Relaxed structures: Ta

In pure Ta, a fraction x of the Ta atoms was replaced by W. Every composition used one cell of 4 atoms, and the atoms and the lattice relaxed.

Ta3W (Fm-3m), relaxed in PBE (VASP):
{"group": "Fm-3m", "cell": {"a": 6.558}, "sites": [["Ta", "4b", 0, 0, 0.5], ["Ta", "8c", 0.25, 0.25, 0.25], ["W", "4a", 0, 0, 0]]}

TaW3 (Fm-3m), relaxed in PBE (VASP):
{"group": "Fm-3m", "cell": {"a": 6.422}, "sites": [["Ta", "4a", 0, 0, 0], ["W", "4b", 0, 0, 0.5], ["W", "8c", 0.25, 0.25, 0.25]]}
